Computed properties of Ti2CoAl3 (P4/mmm)

Ti2CoAl3 was derived from Mn2CoAl3 (P4/mmm) by replacing Mn by Ti.

Our DFT code relaxed the cell in r2SCAN, with our DFT code's soft PAW datasets, plane waves to 500 eV, Gaussian smearing of 0.1 eV. A copy was also relaxed with the hybrid HISS (our DFT code), PBEsol (our DFT code) and the machine-learned potential MACE-MPA-0.

Computing times, on virtual CPUs of a shared AMD EPYC server
Method | k-points | One run
r2SCAN (our DFT code) | 13×13×4 | 37 s on 1 CPU
PBEsol (our DFT code) | 13×13×4 | 27 s on 1 CPU
r2SCAN+SOC (VASP) | 13×13×4 | not given
MVS (VASP) | 13×13×4 | not given
r2SCAN (our DFT code, second run) | 13×13×4 | 23 s on 1 CPU
HISS (our DFT code) | 11×11×3 | 44 s on 2 CPUs
MACE-MPA-0 | n/a | under 1 s on 1 CPU
One run is the wall time to compute the 6-atom cell from scratch, at fixed geometry with those k-points, plus any analysis of its bands, orbitals and charges, which differs between methods.

The properties listed below are for a state with no moment on Co. HISS tends to make a metal's bands too wide and its moments too large, so a GGA is often nearer to measurement. HISS is a doubly range-separated hybrid on PBE, with exact exchange only at middle range. The density of states is a broadened average over interpolated bands, and can be 20% or more from the value at the Fermi level itself.

The crystal is tetragonal (P4/mmm). Its primitive cell in fractional coordinates:
a, b, c = 2.811, 2.811, 10.957 Å; α, β, γ = 90°, 90°, 90°
Al 0.5 0.5 0.5
Al 0.5 0.5 0.1298
Al 0.5 0.5 0.8702
Ti 0 0 0.3127
Ti 0 0 0.6873
Co 0 0 0

Property | r2SCAN | HISS | PBEsol | MACE-MPA-0
Formation energy (eV/atom) | −0.474 | n/a | −0.479 | −0.469
Volume per atom (Å³) | 14.43 | 14.26 | 14.25 | 14.63
Bulk modulus (GPa) | n/a | 143 | 136 | 148
Density of states at E_F (states/eV per atom) | 0.72 | 0.38 | 0.78 | n/a
Shear modulus (GPa) | n/a | 110 | 85 | 80
Debye temperature from elasticity (K) | n/a | 664 | 588 | 572
Highest phonon at Γ (cm⁻¹) | 373 | 395 | 368 | 341

It has no band gap in r2SCAN, and the states at the Fermi level are mainly Ti d and Co d. It has none in HISS either. The hybrid HSE06 in our DFT code has no result, as its electronic state failed the program's own checks.

At 0 K, r2SCAN finds no imaginary vibration at the zone centre.